Relaxed structures: FePdNi2N

In FePdNi2N, one Fe atom in 6 was replaced by Al, Mn or Zn. All runs used one cell of 30 atoms, in which the atoms and the lattice relaxed.

FePdNi2N (started in P4/mmm), spin-polarized, relaxed in r2SCAN:
{"group": "P2/m", "cell": {"a": 3.774, "b": 3.775, "c": 3.854, "beta": 90.01}, "sites": [["Fe", "1a", 0, 0, 0], ["N", "1c", 0, 0, 0.5], ["Ni", "1f", 0, 0.5, 0.5], ["Ni", "1g", 0.5, 0, 0.5], ["Pd", "1e", 0.5, 0.5, 0]]}

Al substituting for Fe in FePdNi2N (P4/mmm), 1 in 6, spin-polarized, relaxed in PBEsol:
{"group": "C2/m", "cell": {"a": 10.709, "b": 7.489, "c": 8.519, "beta": 109.56}, "sites": [["Al", "2a", 0, 0, 0], ["Fe", "2b", 0, 0.5, 0], ["Fe", "4i", 0.1669, 0.5, 0.6681], ["Fe", "4i", 0.1691, 0, 0.663], ["N", "4i", 0.0832, 0.5, 0.834], ["N", "4i", 0.0886, 0, 0.8227], ["N", "4i", 0.2483, 0.5, 0.5031], ["Ni", "4f", 0.25, 0.25, 0.5], ["Ni", "4i", 0.0821, 0, 0.3347], ["Ni", "4i", 0.0833, 0.5, 0.3321], ["Ni", "4i", 0.2486, 0.5, 0.0031], ["Ni", "8j", 0.0869, 0.2499, 0.8328], ["Pd", "4h", 0, 0.2509, 0.5], ["Pd", "8j", 0.1618, 0.2445, 0.1639]]}

Al substituting for Fe in FePdNi2N (P4/mmm), 1 in 6, spin-polarized, relaxed in r2SCAN:
{"group": "C2/m", "cell": {"a": 10.807, "b": 7.529, "c": 8.617, "beta": 109.9}, "sites": [["Al", "2a", 0, 0, 0], ["Fe", "2b", 0, 0.5, 0], ["Fe", "4i", 0.166, 0.5, 0.6665], ["Fe", "4i", 0.1664, 0, 0.6637], ["N", "4i", 0.0835, 0.5, 0.834], ["N", "4i", 0.0868, 0, 0.8271], ["N", "4i", 0.2493, 0.5, 0.5012], ["Ni", "4f", 0.25, 0.25, 0.5], ["Ni", "4i", 0.0831, 0, 0.333], ["Ni", "4i", 0.0833, 0.5, 0.3325], ["Ni", "4i", 0.2498, 0.5, 0.0009], ["Ni", "8j", 0.0849, 0.25, 0.8342], ["Pd", "4h", 0, 0.2503, 0.5], ["Pd", "8j", 0.1636, 0.2462, 0.1648]]}

Mn substituting for Fe in FePdNi2N (P4/mmm), 1 in 6, spin-polarized, relaxed in PBEsol:
{"group": "C2/m", "cell": {"a": 10.68, "b": 7.513, "c": 8.469, "beta": 108.95}, "sites": [["Fe", "2b", 0, 0.5, 0], ["Fe", "4i", 0.1663, 0, 0.6658], ["Fe", "4i", 0.1679, 0.5, 0.6677], ["Mn", "2a", 0, 0, 0], ["N", "4i", 0.0832, 0.5, 0.8331], ["N", "4i", 0.084, 0, 0.832], ["N", "4i", 0.2498, 0.5, 0.5001], ["Ni", "4f", 0.25, 0.25, 0.5], ["Ni", "4i", 0.083, 0, 0.3346], ["Ni", "4i", 0.0832, 0.5, 0.3336], ["Ni", "4i", 0.2495, 0.5, 0.0003], ["Ni", "8j", 0.0842, 0.2504, 0.8328], ["Pd", "4h", 0, 0.2507, 0.5], ["Pd", "8j", 0.1667, 0.251, 0.1675]]}

Mn substituting for Fe in FePdNi2N (P4/mmm), 1 in 6, spin-polarized, relaxed in r2SCAN:
{"group": "C2/m", "cell": {"a": 10.814, "b": 7.551, "c": 8.614, "beta": 109.73}, "sites": [["Fe", "2b", 0, 0.5, 0], ["Fe", "4i", 0.1652, 0, 0.6638], ["Fe", "4i", 0.1676, 0.5, 0.6679], ["Mn", "2a", 0, 0, 0], ["N", "4i", 0.083, 0.5, 0.8334], ["N", "4i", 0.0849, 0, 0.8304], ["N", "4i", 0.2493, 0.5, 0.5011], ["Ni", "4f", 0.25, 0.25, 0.5], ["Ni", "4i", 0.0829, 0, 0.3342], ["Ni", "4i", 0.0832, 0.5, 0.3336], ["Ni", "4i", 0.2494, 0.5, 0.0009], ["Ni", "8j", 0.0843, 0.2502, 0.8329], ["Pd", "4h", 0, 0.2511, 0.5], ["Pd", "8j", 0.1674, 0.2521, 0.1684]]}

Zn substituting for Fe in FePdNi2N (P4/mmm), 1 in 6, spin-polarized, relaxed in PBEsol:
{"group": "C2/m", "cell": {"a": 10.741, "b": 7.465, "c": 8.575, "beta": 110.2}, "sites": [["Fe", "2b", 0, 0.5, 0], ["Fe", "4i", 0.1676, 0.5, 0.6713], ["Fe", "4i", 0.1712, 0, 0.6597], ["N", "4i", 0.0829, 0.5, 0.8351], ["N", "4i", 0.0917, 0, 0.8169], ["N", "4i", 0.2471, 0.5, 0.5068], ["Ni", "4f", 0.25, 0.25, 0.5], ["Ni", "4i", 0.0806, 0, 0.3338], ["Ni", "4i", 0.0825, 0.5, 0.3337], ["Ni", "4i", 0.2497, 0.5, 0.0037], ["Ni", "8j", 0.0874, 0.2486, 0.8328], ["Pd", "4h", 0, 0.2511, 0.5], ["Pd", "8j", 0.1631, 0.248, 0.1661], ["Zn", "2a", 0, 0, 0]]}

Zn substituting for Fe in FePdNi2N (P4/mmm), 1 in 6, spin-polarized, relaxed in r2SCAN:
{"group": "C2/m", "cell": {"a": 10.844, "b": 7.505, "c": 8.683, "beta": 110.58}, "sites": [["Fe", "2b", 0, 0.5, 0], ["Fe", "4i", 0.167, 0.5, 0.6697], ["Fe", "4i", 0.169, 0, 0.6604], ["N", "4i", 0.0834, 0.5, 0.835], ["N", "4i", 0.0903, 0, 0.8207], ["N", "4i", 0.248, 0.5, 0.5049], ["Ni", "4f", 0.25, 0.25, 0.5], ["Ni", "4i", 0.081, 0, 0.3328], ["Ni", "4i", 0.0823, 0.5, 0.3341], ["Ni", "4i", 0.2498, 0, 0.9972], ["Ni", "8j", 0.086, 0.2486, 0.8338], ["Pd", "4h", 0, 0.2507, 0.5], ["Pd", "8j", 0.1645, 0.2492, 0.1671], ["Zn", "2a", 0, 0, 0]]}
